Relaxed structures: In7P3AsSb3

In In7P3AsSb3, every In atom was replaced by Al or Ga. Each began in the structure of In7P3AsSb3, and the atoms and the lattice relaxed within its symmetry.

In7P3AsSb3 (R3m), relaxed in r2SCAN:
{"group": "R3m", "cell": {"a": 4.392, "c": 75.57}, "sites": [["As", "3a", 0, 0, 0.8946], ["In", "3a", 0, 0, 0.0014], ["In", "3a", 0, 0, 0.1413], ["In", "3a", 0, 0, 0.291], ["In", "3a", 0, 0, 0.4226], ["In", "3a", 0, 0, 0.5725], ["In", "3a", 0, 0, 0.712], ["In", "3a", 0, 0, 0.8597], ["P", "3a", 0, 0, 0.0354], ["P", "3a", 0, 0, 0.3248], ["P", "3a", 0, 0, 0.746], ["Sb", "3a", 0, 0, 0.1785], ["Sb", "3a", 0, 0, 0.4601], ["Sb", "3a", 0, 0, 0.6099]]}

In7P3AsSb3 (R3m), relaxed in PBEsol:
{"group": "R3m", "cell": {"a": 4.369, "c": 75.179}, "sites": [["As", "3a", 0, 0, 0.8947], ["In", "3a", 0, 0, 0.0015], ["In", "3a", 0, 0, 0.1412], ["In", "3a", 0, 0, 0.2913], ["In", "3a", 0, 0, 0.4223], ["In", "3a", 0, 0, 0.5726], ["In", "3a", 0, 0, 0.7119], ["In", "3a", 0, 0, 0.8598], ["P", "3a", 0, 0, 0.0356], ["P", "3a", 0, 0, 0.325], ["P", "3a", 0, 0, 0.746], ["Sb", "3a", 0, 0, 0.1784], ["Sb", "3a", 0, 0, 0.4599], ["Sb", "3a", 0, 0, 0.61]]}

Al7P3AsSb3 (R3m), relaxed in PBEsol:
{"group": "R3m", "cell": {"a": 4.091, "c": 70.468}, "sites": [["Al", "3a", 0, 0, 0.0017], ["Al", "3a", 0, 0, 0.141], ["Al", "3a", 0, 0, 0.2917], ["Al", "3a", 0, 0, 0.422], ["Al", "3a", 0, 0, 0.5725], ["Al", "3a", 0, 0, 0.7119], ["Al", "3a", 0, 0, 0.86], ["As", "3a", 0, 0, 0.8948], ["P", "3a", 0, 0, 0.0354], ["P", "3a", 0, 0, 0.3253], ["P", "3a", 0, 0, 0.7456], ["Sb", "3a", 0, 0, 0.1785], ["Sb", "3a", 0, 0, 0.4596], ["Sb", "3a", 0, 0, 0.6101]]}

Ga7P3AsSb3 (R3m), relaxed in PBEsol:
{"group": "R3m", "cell": {"a": 4.075, "c": 70.005}, "sites": [["As", "3a", 0, 0, 0.8946], ["Ga", "3a", 0, 0, 0.0016], ["Ga", "3a", 0, 0, 0.1411], ["Ga", "3a", 0, 0, 0.2915], ["Ga", "3a", 0, 0, 0.4221], ["Ga", "3a", 0, 0, 0.5726], ["Ga", "3a", 0, 0, 0.7118], ["Ga", "3a", 0, 0, 0.8598], ["P", "3a", 0, 0, 0.0354], ["P", "3a", 0, 0, 0.325], ["P", "3a", 0, 0, 0.7457], ["Sb", "3a", 0, 0, 0.1785], ["Sb", "3a", 0, 0, 0.46], ["Sb", "3a", 0, 0, 0.6102]]}

Ga7P3AsSb3 (R3m), held on the lattice of In7P3AsSb3, relaxed in r2SCAN:
{"group": "R3m", "cell": {"a": 4.392, "c": 75.57}, "sites": [["As", "3a", 0, 0, 0.8943], ["Ga", "3a", 0, 0, 0.0018], ["Ga", "3a", 0, 0, 0.141], ["Ga", "3a", 0, 0, 0.2915], ["Ga", "3a", 0, 0, 0.4222], ["Ga", "3a", 0, 0, 0.5726], ["Ga", "3a", 0, 0, 0.7119], ["Ga", "3a", 0, 0, 0.8596], ["P", "3a", 0, 0, 0.0348], ["P", "3a", 0, 0, 0.3244], ["P", "3a", 0, 0, 0.7452], ["Sb", "3a", 0, 0, 0.1792], ["Sb", "3a", 0, 0, 0.4608], ["Sb", "3a", 0, 0, 0.6108]]}

Ga7P3AsSb3 (R3m), held on the lattice of In7P3AsSb3, relaxed in PBEsol:
{"group": "R3m", "cell": {"a": 4.369, "c": 75.179}, "sites": [["As", "3a", 0, 0, 0.1055], ["Ga", "3a", 0, 0, 0.1403], ["Ga", "3a", 0, 0, 0.2882], ["Ga", "3a", 0, 0, 0.4275], ["Ga", "3a", 0, 0, 0.5779], ["Ga", "3a", 0, 0, 0.7084], ["Ga", "3a", 0, 0, 0.859], ["Ga", "3a", 0, 0, 0.9982], ["P", "3a", 0, 0, 0.2548], ["P", "3a", 0, 0, 0.6755], ["P", "3a", 0, 0, 0.9651], ["Sb", "3a", 0, 0, 0.3892], ["Sb", "3a", 0, 0, 0.5393], ["Sb", "3a", 0, 0, 0.8209]]}
